Tetragonal MgPt5Sn from first principles

The starting structure is a calculated one from the Open Quantum Materials Database.

Method
Structure relaxed by r2SCAN in the program VASP. Relaxed separately: the hybrid HSE06 (our DFT code), PBEsol (VASP) and the machine-learned potential PET-OMat-S.

Computing times, on virtual CPUs of a shared AMD EPYC server
Method | k-points | One run
r2SCAN (VASP) | 9×9×5 | not given
PBEsol (VASP) | 9×9×5 | not given
LAK (VASP) | 9×9×5 | not given
TASK (VASP) | 9×9×5 | not given
HISS (our DFT code) | 7×7×4 | 98 s on 4 CPUs
HSE06 (our DFT code) | 7×7×4 | 95 s on 4 CPUs
PET-OMat-S | n/a | under 1 s on 1 CPU
One run is the wall time to compute the 7-atom cell from scratch, at fixed geometry with those k-points, plus any analysis of its bands, orbitals and charges, which differs between methods.

Optical values are for the mean permittivity over polarisations, from direct transitions, broadened by 0.1 eV or more, and lack excitons, local fields and phonons. They have a k-mesh of their own (16×16×10), which can leave them a few per cent off. Free electrons have Gaussian fillings of 0.2 eV here, and an assumed damping of 0.1 eV. In tests on known metals, the reflectance of orange or red light was typically 5 points off, but up to 30 in coloured ones such as copper and gold. In tests on known crystals, the index and extinction at 193 nm were typically 0.1 off, and at times 0.6. HSE06 tends to make a metal's bands too wide and its moments too large, so a GGA is often nearer to measurement. The density of states is a broadened average over interpolated bands, and can be 20% or more from the value at the Fermi level itself.

Structure
The crystal is tetragonal (P4/mmm). Its primitive cell in POSCAR format:
MgPt5Sn
1.0
3.923 0 0
0 3.923 0
0 0 7.7425
Mg Sn Pt
1 1 5
Direct
0 0 0
0.5 0.5 0.5
0.5 0.5 0
0 0.5 0.2553
0 0.5 0.7447
0.5 0 0.2553
0.5 0 0.7447

Stability
At 0 K, PBEsol in our DFT code finds no imaginary vibration at the zone centre.

Properties
Property | Method and value
Formation energy (eV/atom) | r2SCAN gives −0.523, HSE06 gives −0.605, PBEsol gives −0.462, PET-OMat-S gives −0.489
Volume per atom (Å³) | r2SCAN gives 17.02, HSE06 gives 16.88, PBEsol gives 16.75, PET-OMat-S gives 17.43
Reflectance at 589 nm (%) | r2SCAN gives 61.0, PBEsol gives 63.1
Refractive index at 589 nm | r2SCAN gives 3.30, PBEsol gives 3.37
Extinction coefficient at 193 nm | r2SCAN gives 1.66, PBEsol gives 1.67
Bulk modulus (GPa) | PET-OMat-S gives 160
Density of states at E_F (states/eV per atom) | r2SCAN gives 0.63, HSE06 gives 0.49, PBEsol gives 0.67
Shear modulus (GPa) | PET-OMat-S gives 61
Debye temperature from elasticity (K) | PET-OMat-S gives 257
Highest phonon at Γ (cm⁻¹) | PET-OMat-S gives 264

It has no band gap in r2SCAN, and the states at the Fermi level are mainly Pt d. It has none in HISS or HSE06 either.